Relaxed structures: Co3PdSi4

In Co3PdSi4, one Co atom in 12 was replaced by Al, Ga or Ru. All runs used one cell of 32 atoms, in which the atoms and the lattice relaxed.

Co3PdSi4 (R3), relaxed in PBEsol:
{"group": "R3", "cell": {"a": 6.322, "c": 7.874}, "sites": [["Co", "9b", 0.0295, 0.7639, 0.6153], ["Pd", "3a", 0, 0, 0.1442], ["Si", "3a", 0, 0, 0.8317], ["Si", "9b", 0.0994, 0.4033, 0.0594]]}

Al substituting for Co in Co3PdSi4 (R3), 1 in 12, relaxed in PBEsol:
32
Lattice="6.3694 3.6351 -2.6335 -6.4152 3.6969 -2.6578 -0.0306 7.3301 2.6428" pbc="T T T"
Pd -0.028 7.336 -4.107
Co 1.573 5.292 -3.058
Co -2.27 4.223 -3.043
Co 4.147 4.199 -3.023
Co -2.569 6.928 -3
Co 0.872 9.629 -2.896
Si 1.673 7.436 -2.297
Si -1.13 8.641 -2.332
Si -4.161 3.135 -2.203
Si 5.713 5.851 -2.194
Si -1.68 13.011 -2.185
Si 2.351 3.186 -2.071
Si -0.661 5.896 -2.142
Si -4.878 7.417 -2.134
Si 2.451 11.356 -2.135
Pd 0.027 3.596 -1.574
Pd -3.309 9.126 -1.502
Pd 3.154 9.188 -1.466
Si -0.127 11.136 -1.371
Si -3.228 5.513 -1.316
Si 3.175 5.519 -1.323
Co 1.539 1.613 -0.498
Co 0.941 6.16 -0.46
Co -5.794 8.798 -0.459
Al 0.562 8.77 -0.451
Co -2.535 3.351 -0.416
Co 4.742 7.144 -0.442
Co -1.516 7.281 -0.378
Si -0.926 4.957 0.409
Si 2.6 7.669 0.488
Si -1.82 9.371 0.505
Si -0.049 7.206 1.413

Ga substituting for Co in Co3PdSi4 (R3), 1 in 12, relaxed in PBEsol:
32
Lattice="6.3694 3.6392 -2.64 -6.4097 3.6909 -2.665 -0.0247 7.3268 2.6479" pbc="T T T"
Pd -0.015 7.32 -4.106
Co 1.584 5.269 -3.068
Co -2.254 4.219 -3.049
Co 4.163 4.202 -3.029
Co -2.566 6.923 -3.014
Co 0.879 9.638 -2.927
Si -1.143 8.636 -2.377
Si 1.687 7.428 -2.31
Si -4.152 3.133 -2.207
Si 5.726 5.851 -2.2
Si 2.464 11.343 -2.151
Si -1.672 13.005 -2.193
Si 2.35 3.181 -2.079
Si -0.659 5.888 -2.143
Si -4.87 7.425 -2.145
Pd 0.023 3.6 -1.558
Pd -3.295 9.129 -1.501
Pd 3.169 9.177 -1.464
Si -0.113 11.151 -1.374
Si -3.218 5.511 -1.312
Si 3.177 5.521 -1.324
Co 1.563 1.618 -0.464
Co 0.955 6.17 -0.457
Co -5.783 8.795 -0.466
Ga 0.518 8.766 -0.498
Co -2.528 3.347 -0.412
Co 4.754 7.143 -0.44
Co -1.542 7.254 -0.384
Si -0.917 4.958 0.413
Si 2.593 7.686 0.496
Si -1.826 9.362 0.515
Si -0.042 7.21 1.42

Ru substituting for Co in Co3PdSi4 (R3), 1 in 12, relaxed in PBEsol:
32
Lattice="6.3476 3.6632 -2.6316 -6.3523 3.6669 -2.6378 -0.0009 7.3303 2.6349" pbc="T T T"
Pd -0.005 7.329 -4.142
Co -2.51 6.969 -3.054
Co 0.936 9.712 -3.074
Co -4.755 5.347 -3.004
Co 1.574 5.345 -3.043
Si -4.108 3.125 -2.168
Si -0.648 5.891 -2.166
Si 5.701 5.877 -2.167
Si -4.769 7.501 -2.17
Si 1.6 7.492 -2.212
Si -0.965 8.618 -2.218
Si 2.514 11.368 -2.159
Si -1.604 12.991 -2.162
Si 2.235 3.149 -2.149
Pd -0.022 3.693 -1.47
Pd -3.181 9.156 -1.483
Pd 3.212 9.164 -1.507
Si -3.169 5.505 -1.336
Si 3.165 5.505 -1.325
Si -0.01 11.019 -1.334
Co -2.522 3.279 -0.405
Co 0.943 5.998 -0.409
Co -1.627 7.151 -0.418
Co 4.756 7.164 -0.401
Co -5.699 8.797 -0.4
Ru 0.672 8.784 -0.395
Co -2.239 11.533 -0.4
Co 4.093 11.528 -0.394
Si -0.924 4.941 0.473
Si 2.583 7.698 0.498
Si -1.622 9.323 0.489
Si -0.047 7.282 1.318
